Orthorhombic FeMn2Si2 from first principles

This crystal was derived from FeTi2Si2 (Immm) by replacing Ti by Mn.

How was it computed?
Our DFT code relaxed the cell in r2SCAN, with our DFT code's soft PAW datasets, plane waves to 500 eV, Gaussian smearing of 0.1 eV. A copy was also relaxed with the hybrid HSE06 (our DFT code) and PBEsol (our DFT code).

Computing times, on virtual CPUs of a shared Intel Xeon server
Method | k-points | One run
r2SCAN (our DFT code) | 12×12×12 | 3.1 min on 2 CPUs
PBEsol (our DFT code) | 12×12×12 | 82 s on 2 CPUs
TM (VASP) | 12×12×12 | not given
r2SCAN (our DFT code, second run) | 12×12×12 | 75 s on 2 CPUs
HSE06 (our DFT code) | 10×10×10 | 64 s on 12 CPUs
One run is the wall time to compute the 5-atom cell from scratch, at fixed geometry with those k-points, plus any analysis of its bands, orbitals and charges, which differs between methods.

A machine-learned potential finds that this structure, once disturbed, distorts and gains at least 61 meV per atom. r2SCAN tends to overstate a metal's moments. The formation energy's elemental references include antiferromagnetic fcc Mn. HSE06 tends to make a metal's bands too wide and its moments too large, so a GGA is often nearer to measurement. Bulk FeMn2Si2 was computed with parallel spins. At its relaxed geometry under PBEsol, the lower of two antiparallel starts ends about 35 meV per magnetic atom higher, and no other order was tried. That test may not hold for r2SCAN, which finds much larger moments.

What does the calculation predict?
Method | Formation energy (eV/atom) | Spin moment per atom (μB) | Volume per atom (Å³) | Bulk modulus (GPa)
r2SCAN | −0.216 | 1.55 | 12.61 | 138
HSE06 | −0.062 | 1.92 | 14.01 | n/a
PBEsol | −0.266 | 1.22 | 11.87 | 168

It has no band gap in r2SCAN, and the states at the Fermi level are mainly Mn d and Fe d. It has none in HSE06 either.

What is known of its stability?
At 0 K, PBEsol finds no imaginary vibration at the zone centre, though the machine-learned potential SevenNet-0 finds it unstable against strain.

Where are the atoms?
data_FeMn2Si2
_symmetry_space_group_name_H-M 'Immm'
_symmetry_Int_Tables_number 71
_cell_length_a 3.756
_cell_length_b 4.941
_cell_length_c 6.796
_cell_angle_alpha 90
_cell_angle_beta 90
_cell_angle_gamma 90
loop_
_atom_site_label
_atom_site_fract_x
_atom_site_fract_y
_atom_site_fract_z
Si1 0 0.2653 0
Mn1 0 0 0.3029
Fe1 0.5 0 0